Relaxed structures: IrNiSi2

Films of IrNiSi2 with (100) faces were cut to different thicknesses. Each has the bulk's composition, and bare surfaces. Indices refer to the conventional cell of the ordered crystal (Pmn21). The in-plane lattice was held at the bulk's, and all atoms relaxed.

The (100) surface of IrNiSi2 (Pmn21), 3.5 Å film, relaxed in LDA (SIESTA):
8
Lattice="5.1898 0 0 0 5.8078 0 0 0 14.7381" pbc="T T F"
Si 4.836 0.349 6.437
Si 2.211 2.603 6.542
Ir 3.996 4.052 6.804
Ni 1.366 4.612 6.848
Ir 1.194 1.148 7.934
Ni 3.824 1.709 7.89
Si 2.979 5.506 8.196
Si 0.353 3.253 8.301

The (100) surface of IrNiSi2 (Pmn21), 5.2 Å film, relaxed in LDA (SIESTA):
12
Lattice="5.1898 0 0 0 5.8078 0 0 0 16.4762" pbc="T T F"
Ir 3.991 4.036 6.54
Si 4.813 0.415 6.608
Si 2.185 2.581 6.594
Ni 1.348 4.652 6.772
Ir 1.294 1.136 8.238
Ni 3.85 1.714 8.238
Si 0.243 3.373 8.238
Si 2.998 5.256 8.238
Ni 1.348 4.652 9.704
Si 4.813 0.415 9.869
Si 2.185 2.581 9.883
Ir 3.991 4.036 9.936

The (100) surface of IrNiSi2 (Pmn21), 7.0 Å film, relaxed in LDA (SIESTA):
16
Lattice="5.1898 0 0 0 5.8078 0 0 0 18.2144" pbc="T T F"
Si 4.801 0.402 6.549
Si 2.198 2.605 6.574
Ir 4.023 4.024 6.632
Ni 1.361 4.653 6.761
Ir 1.287 1.138 8.126
Ni 3.866 1.729 8.202
Si 0.328 3.394 8.324
Si 2.971 5.286 8.262
Si 4.862 0.49 9.89
Si 2.219 2.382 9.952
Ni 1.324 4.633 10.013
Ir 3.903 4.042 10.089
Ni 3.829 1.749 11.454
Ir 1.167 1.12 11.583
Si 2.992 5.509 11.64
Si 0.389 3.305 11.665
